Relaxed structures: Nb2TiSiC4

In Nb2TiSiC4, every Si atom was replaced by Ge, Ta or W. Each began in the structure of Nb2TiSiC4, and the atoms and the lattice relaxed within its symmetry.

Nb2TiSiC4 (P3m1), relaxed in r2SCAN (our DFT code):
{"group": "P3m1", "cell": {"a": 3.335, "c": 10.74}, "sites": [["C", "1a", 0, 0, 0.7656], ["C", "1b", "1/3", "2/3", 0.5022], ["C", "1b", "1/3", "2/3", 0.9859], ["C", "1c", "2/3", "1/3", 0.2403], ["Nb", "1b", "1/3", "2/3", 0.6965], ["Nb", "1c", "2/3", "1/3", 0.4337], ["Si", "1a", 0, 0, 0.9418], ["Ti", "1b", "1/3", "2/3", 0.186]]}

Nb2TiSiC4 (P3m1), relaxed in PBEsol (our DFT code):
{"group": "P3m1", "cell": {"a": 3.335, "c": 10.537}, "sites": [["C", "1a", 0, 0, 0.764], ["C", "1b", "1/3", "2/3", 0.5009], ["C", "1b", "1/3", "2/3", 0.9838], ["C", "1c", "2/3", "1/3", 0.2389], ["Nb", "1b", "1/3", "2/3", 0.6984], ["Nb", "1c", "2/3", "1/3", 0.4342], ["Si", "1a", 0, 0, 0.9438], ["Ti", "1b", "1/3", "2/3", 0.188]]}

Nb2TiSiC4 (P3m1), relaxed in LDA (Quantum ESPRESSO):
{"group": "P3m1", "cell": {"a": 3.303, "c": 10.536}, "sites": [["C", "1a", 0, 0, 0.7653], ["C", "1b", "1/3", "2/3", 0.502], ["C", "1b", "1/3", "2/3", 0.9843], ["C", "1c", "2/3", "1/3", 0.2389], ["Nb", "1b", "1/3", "2/3", 0.6979], ["Nb", "1c", "2/3", "1/3", 0.4328], ["Si", "1a", 0, 0, 0.9443], ["Ti", "1b", "1/3", "2/3", 0.1865]]}

Nb2TiSiC4 (P3m1), relaxed in vdW-DF3-opt2 (Quantum ESPRESSO):
{"group": "P3m1", "cell": {"a": 3.336, "c": 10.71}, "sites": [["C", "1a", 0, 0, 0.7652], ["C", "1b", "1/3", "2/3", 0.5018], ["C", "1b", "1/3", "2/3", 0.986], ["C", "1c", "2/3", "1/3", 0.2395], ["Nb", "1b", "1/3", "2/3", 0.6964], ["Nb", "1c", "2/3", "1/3", 0.4329], ["Si", "1a", 0, 0, 0.9434], ["Ti", "1b", "1/3", "2/3", 0.1868]]}

Nb2TiSiC4 (P3m1), relaxed in r2SCAN+SOC (our DFT code):
{"group": "P3m1", "cell": {"a": 3.336, "c": 10.728}, "sites": [["C", "1a", 0, 0, 0.7655], ["C", "1b", "1/3", "2/3", 0.502], ["C", "1b", "1/3", "2/3", 0.9859], ["C", "1c", "2/3", "1/3", 0.2402], ["Nb", "1b", "1/3", "2/3", 0.6966], ["Nb", "1c", "2/3", "1/3", 0.4338], ["Si", "1a", 0, 0, 0.9418], ["Ti", "1b", "1/3", "2/3", 0.1862]]}

Nb2TiSiC4 (P3m1), relaxed in HSE06 (our DFT code):
{"group": "P3m1", "cell": {"a": 3.334, "c": 10.604}, "sites": [["C", "1a", 0, 0, 0.7642], ["C", "1b", "1/3", "2/3", 0.4997], ["C", "1b", "1/3", "2/3", 0.9865], ["C", "1c", "2/3", "1/3", 0.2398], ["Nb", "1b", "1/3", "2/3", 0.6962], ["Nb", "1c", "2/3", "1/3", 0.4357], ["Si", "1a", 0, 0, 0.9421], ["Ti", "1b", "1/3", "2/3", 0.1879]]}

Nb2TiSiC4 (P3m1), relaxed in HSEsol+SOC (our DFT code):
{"group": "P3m1", "cell": {"a": 3.329, "c": 10.467}, "sites": [["C", "1a", 0, 0, 0.7634], ["C", "1b", "1/3", "2/3", 0.4987], ["C", "1b", "1/3", "2/3", 0.9857], ["C", "1c", "2/3", "1/3", 0.239], ["Nb", "1b", "1/3", "2/3", 0.6972], ["Nb", "1c", "2/3", "1/3", 0.4363], ["Si", "1a", 0, 0, 0.9428], ["Ti", "1b", "1/3", "2/3", 0.189]]}

Nb2TiGeC4 (P3m1), relaxed in PBEsol (our DFT code):
{"group": "P3m1", "cell": {"a": 3.382, "c": 10.616}, "sites": [["C", "1a", 0, 0, 0.755], ["C", "1b", "1/3", "2/3", 0.4943], ["C", "1b", "1/3", "2/3", 0.9953], ["C", "1c", "2/3", "1/3", 0.2418], ["Ge", "1a", 0, 0, 0.9455], ["Nb", "1b", "1/3", "2/3", 0.6904], ["Nb", "1c", "2/3", "1/3", 0.4343], ["Ti", "1b", "1/3", "2/3", 0.1954]]}

Nb2TiGeC4 (P3m1), relaxed in vdW-DF3-opt2 (Quantum ESPRESSO):
{"group": "P3m1", "cell": {"a": 3.386, "c": 10.767}, "sites": [["C", "1a", 0, 0, 0.7561], ["C", "1b", "1/3", "2/3", 0.4956], ["C", "1b", "1/3", "2/3", 0.9964], ["C", "1c", "2/3", "1/3", 0.2421], ["Ge", "1a", 0, 0, 0.9451], ["Nb", "1b", "1/3", "2/3", 0.6896], ["Nb", "1c", "2/3", "1/3", 0.4332], ["Ti", "1b", "1/3", "2/3", 0.194]]}

Nb2TiGeC4 (P3m1), relaxed in HSE06 (our DFT code):
{"group": "P3m1", "cell": {"a": 3.388, "c": 10.616}, "sites": [["C", "1a", 0, 0, 0.7553], ["C", "1b", "1/3", "2/3", 0.492], ["C", "1b", "1/3", "2/3", 0.9967], ["C", "1c", "2/3", "1/3", 0.242], ["Ge", "1a", 0, 0, 0.9449], ["Nb", "1b", "1/3", "2/3", 0.689], ["Nb", "1c", "2/3", "1/3", 0.4362], ["Ti", "1b", "1/3", "2/3", 0.1959]]}

Nb2TiGeC4 (P3m1), relaxed in HSEsol+SOC (our DFT code):
{"group": "P3m1", "cell": {"a": 3.378, "c": 10.491}, "sites": [["C", "1a", 0, 0, 0.7549], ["C", "1b", "1/3", "2/3", 0.4911], ["C", "1b", "1/3", "2/3", 0.9962], ["C", "1c", "2/3", "1/3", 0.2413], ["Ge", "1a", 0, 0, 0.9454], ["Nb", "1b", "1/3", "2/3", 0.6896], ["Nb", "1c", "2/3", "1/3", 0.4367], ["Ti", "1b", "1/3", "2/3", 0.1969]]}

Nb2TiTaC4 (P3m1), unstable to distortion according to a learned potential, relaxed in PBEsol (our DFT code):
{"group": "P3m1", "cell": {"a": 3.631, "c": 8.697}, "sites": [["C", "1a", 0, 0, 0.7206], ["C", "1b", "1/3", "2/3", 0.4633], ["C", "1b", "1/3", "2/3", 0.9731], ["C", "1c", "2/3", "1/3", 0.2104], ["Nb", "1b", "1/3", "2/3", 0.7264], ["Nb", "1c", "2/3", "1/3", 0.4606], ["Ta", "1a", 0, 0, 0.975], ["Ti", "1b", "1/3", "2/3", 0.2227]]}

Nb2TiTaC4 (P3m1), unstable to distortion according to a learned potential, relaxed in vdW-DF3-opt2 (Quantum ESPRESSO):
{"group": "P3m1", "cell": {"a": 3.645, "c": 8.771}, "sites": [["C", "1a", 0, 0, 0.7211], ["C", "1b", "1/3", "2/3", 0.4632], ["C", "1b", "1/3", "2/3", 0.9731], ["C", "1c", "2/3", "1/3", 0.2117], ["Nb", "1b", "1/3", "2/3", 0.7261], ["Nb", "1c", "2/3", "1/3", 0.4602], ["Ta", "1a", 0, 0, 0.9741], ["Ti", "1b", "1/3", "2/3", 0.2224]]}

Nb2TiTaC4 (P3m1), unstable to distortion according to a learned potential, relaxed in HSE06 (our DFT code):
{"group": "P3m1", "cell": {"a": 3.631, "c": 8.805}, "sites": [["C", "1a", 0, 0, 0.7227], ["C", "1b", "1/3", "2/3", 0.463], ["C", "1b", "1/3", "2/3", 0.9737], ["C", "1c", "2/3", "1/3", 0.2157], ["Nb", "1b", "1/3", "2/3", 0.727], ["Nb", "1c", "2/3", "1/3", 0.4567], ["Ta", "1a", 0, 0, 0.9719], ["Ti", "1b", "1/3", "2/3", 0.2213]]}

Nb2TiTaC4 (P3m1), unstable to distortion according to a learned potential, relaxed in HSEsol+SOC (our DFT code):
{"group": "P3m1", "cell": {"a": 3.614, "c": 8.7}, "sites": [["C", "1a", 0, 0, 0.7203], ["C", "1b", "1/3", "2/3", 0.4629], ["C", "1b", "1/3", "2/3", 0.9737], ["C", "1c", "2/3", "1/3", 0.2132], ["Nb", "1b", "1/3", "2/3", 0.7266], ["Nb", "1c", "2/3", "1/3", 0.4598], ["Ta", "1a", 0, 0, 0.9733], ["Ti", "1b", "1/3", "2/3", 0.2222]]}

Nb2TiWC4 (P3m1), relaxed in PBEsol (our DFT code):
{"group": "P3m1", "cell": {"a": 3.599, "c": 8.796}, "sites": [["C", "1a", 0, 0, 0.7224], ["C", "1b", "1/3", "2/3", 0.4648], ["C", "1b", "1/3", "2/3", 0.9764], ["C", "1c", "2/3", "1/3", 0.2217], ["Nb", "1b", "1/3", "2/3", 0.7293], ["Nb", "1c", "2/3", "1/3", 0.4566], ["Ti", "1b", "1/3", "2/3", 0.2169], ["W", "1a", 0, 0, 0.9638]]}

Nb2TiWC4 (P3m1), relaxed in LDA (Quantum ESPRESSO):
{"group": "P3m1", "cell": {"a": 3.58, "c": 8.712}, "sites": [["C", "1a", 0, 0, 0.7218], ["C", "1b", "1/3", "2/3", 0.4645], ["C", "1b", "1/3", "2/3", 0.9765], ["C", "1c", "2/3", "1/3", 0.2207], ["Nb", "1b", "1/3", "2/3", 0.7288], ["Nb", "1c", "2/3", "1/3", 0.4575], ["Ti", "1b", "1/3", "2/3", 0.2172], ["W", "1a", 0, 0, 0.965]]}

Nb2TiWC4 (P3m1), relaxed in vdW-DF3-opt2 (Quantum ESPRESSO):
{"group": "P3m1", "cell": {"a": 3.613, "c": 8.897}, "sites": [["C", "1a", 0, 0, 0.7211], ["C", "1b", "1/3", "2/3", 0.465], ["C", "1b", "1/3", "2/3", 0.9768], ["C", "1c", "2/3", "1/3", 0.2259], ["Nb", "1b", "1/3", "2/3", 0.729], ["Nb", "1c", "2/3", "1/3", 0.4572], ["Ti", "1b", "1/3", "2/3", 0.2162], ["W", "1a", 0, 0, 0.9608]]}

Nb2TiWC4 (P3m1), relaxed in r2SCAN+SOC (our DFT code):
{"group": "P3m1", "cell": {"a": 3.606, "c": 9.046}, "sites": [["C", "1a", 0, 0, 0.7226], ["C", "1b", "1/3", "2/3", 0.4657], ["C", "1b", "1/3", "2/3", 0.9769], ["C", "1c", "2/3", "1/3", 0.2324], ["Nb", "1b", "1/3", "2/3", 0.7303], ["Nb", "1c", "2/3", "1/3", 0.455], ["Ti", "1b", "1/3", "2/3", 0.213], ["W", "1a", 0, 0, 0.9562]]}

Nb2TiWC4 (P3m1), relaxed in HSE06 (our DFT code):
{"group": "P3m1", "cell": {"a": 3.591, "c": 8.988}, "sites": [["C", "1a", 0, 0, 0.7203], ["C", "1b", "1/3", "2/3", 0.465], ["C", "1b", "1/3", "2/3", 0.9782], ["C", "1c", "2/3", "1/3", 0.2338], ["Nb", "1b", "1/3", "2/3", 0.7309], ["Nb", "1c", "2/3", "1/3", 0.4556], ["Ti", "1b", "1/3", "2/3", 0.2129], ["W", "1a", 0, 0, 0.9552]]}

Nb2TiWC4 (P3m1), relaxed in HSEsol+SOC (our DFT code):
{"group": "P3m1", "cell": {"a": 3.576, "c": 8.886}, "sites": [["C", "1a", 0, 0, 0.7198], ["C", "1b", "1/3", "2/3", 0.4646], ["C", "1b", "1/3", "2/3", 0.9779], ["C", "1c", "2/3", "1/3", 0.2317], ["Nb", "1b", "1/3", "2/3", 0.7305], ["Nb", "1c", "2/3", "1/3", 0.4564], ["Ti", "1b", "1/3", "2/3", 0.2139], ["W", "1a", 0, 0, 0.9571]]}

Nb2TiGeC4 (P3m1), held on the lattice of Nb2TiSiC4, relaxed in r2SCAN (our DFT code):
{"group": "P3m1", "cell": {"a": 3.335, "c": 10.74}, "sites": [["C", "1a", 0, 0, 0.759], ["C", "1b", "1/3", "2/3", 0.4977], ["C", "1b", "1/3", "2/3", 0.9951], ["C", "1c", "2/3", "1/3", 0.2416], ["Ge", "1a", 0, 0, 0.9448], ["Nb", "1b", "1/3", "2/3", 0.6904], ["Nb", "1c", "2/3", "1/3", 0.4326], ["Ti", "1b", "1/3", "2/3", 0.1908]]}

Nb2TiGeC4 (P3m1), held on the lattice of Nb2TiSiC4, relaxed in PBEsol (our DFT code):
{"group": "P3m1", "cell": {"a": 3.335, "c": 10.537}, "sites": [["C", "1a", 0, 0, 0.757], ["C", "1b", "1/3", "2/3", 0.4959], ["C", "1b", "1/3", "2/3", 0.9944], ["C", "1c", "2/3", "1/3", 0.2403], ["Ge", "1a", 0, 0, 0.9465], ["Nb", "1b", "1/3", "2/3", 0.6913], ["Nb", "1c", "2/3", "1/3", 0.4331], ["Ti", "1b", "1/3", "2/3", 0.1935]]}

Nb2TiGeC4 (P3m1), held on the lattice of Nb2TiSiC4, relaxed in vdW-DF3-opt2 (Quantum ESPRESSO):
{"group": "P3m1", "cell": {"a": 3.337, "c": 10.708}, "sites": [["C", "1a", 0, 0, 0.7584], ["C", "1b", "1/3", "2/3", 0.4973], ["C", "1b", "1/3", "2/3", 0.9956], ["C", "1c", "2/3", "1/3", 0.2409], ["Ge", "1a", 0, 0, 0.9458], ["Nb", "1b", "1/3", "2/3", 0.6902], ["Nb", "1c", "2/3", "1/3", 0.4319], ["Ti", "1b", "1/3", "2/3", 0.1918]]}

Nb2TiGeC4 (P3m1), held on the lattice of Nb2TiSiC4, relaxed in HSE06 (our DFT code):
{"group": "P3m1", "cell": {"a": 3.334, "c": 10.604}, "sites": [["C", "1a", 0, 0, 0.7576], ["C", "1b", "1/3", "2/3", 0.4945], ["C", "1b", "1/3", "2/3", 0.9961], ["C", "1c", "2/3", "1/3", 0.2412], ["Ge", "1a", 0, 0, 0.9454], ["Nb", "1b", "1/3", "2/3", 0.6895], ["Nb", "1c", "2/3", "1/3", 0.4346], ["Ti", "1b", "1/3", "2/3", 0.1932]]}

Nb2TiGeC4 (P3m1), held on the lattice of Nb2TiSiC4, relaxed in HSEsol+SOC (our DFT code):
{"group": "P3m1", "cell": {"a": 3.33, "c": 10.458}, "sites": [["C", "1a", 0, 0, 0.7569], ["C", "1b", "1/3", "2/3", 0.4931], ["C", "1b", "1/3", "2/3", 0.9956], ["C", "1c", "2/3", "1/3", 0.2403], ["Ge", "1a", 0, 0, 0.946], ["Nb", "1b", "1/3", "2/3", 0.6902], ["Nb", "1c", "2/3", "1/3", 0.4354], ["Ti", "1b", "1/3", "2/3", 0.1947]]}
